Relaxed structures: CdO

In CdO, one O atom in 16 was replaced by N, F or Br. All runs used one cell of 32 atoms, in which the atoms and the lattice relaxed.

N substituting for O in CdO (Fm-3m), 1 in 16, relaxed in r2SCAN (VASP):
{"group": "Im-3m", "cell": {"a": 9.451}, "sites": [["Cd", "8c", 0.25, 0.25, 0.25], ["Cd", "12d", 0, 0.25, 0.5], ["Cd", "12e", 0, 0, 0.2481], ["N", "2a", 0, 0, 0], ["O", "6b", 0, 0, 0.5], ["O", "24h", 0, 0.2516, 0.2516]]}

N substituting for O in CdO (Fm-3m), 1 in 16, relaxed in PBEsol (Quantum ESPRESSO):
{"group": "Im-3m", "cell": {"a": 9.405}, "sites": [["Cd", "8c", 0.25, 0.25, 0.25], ["Cd", "12d", 0, 0.25, 0.5], ["Cd", "12e", 0, 0, 0.2478], ["N", "2a", 0, 0, 0], ["O", "6b", 0, 0, 0.5], ["O", "24h", 0, 0.2517, 0.2517]]}

F substituting for O in CdO (Fm-3m), 1 in 16, relaxed in r2SCAN (VASP):
{"group": "Im-3m", "cell": {"a": 9.49}, "sites": [["Cd", "8c", 0.25, 0.25, 0.25], ["Cd", "12d", 0, 0.25, 0.5], ["Cd", "12e", 0, 0, 0.2582], ["F", "2a", 0, 0, 0], ["O", "6b", 0, 0, 0.5], ["O", "24h", 0, 0.2477, 0.2477]]}

F substituting for O in CdO (Fm-3m), 1 in 16, relaxed in PBEsol (Quantum ESPRESSO):
{"group": "Im-3m", "cell": {"a": 9.447}, "sites": [["Cd", "8c", 0.25, 0.25, 0.25], ["Cd", "12d", 0, 0.25, 0.5], ["Cd", "12e", 0, 0, 0.2582], ["F", "2a", 0, 0, 0], ["O", "6b", 0, 0, 0.5], ["O", "24h", 0, 0.2477, 0.2477]]}
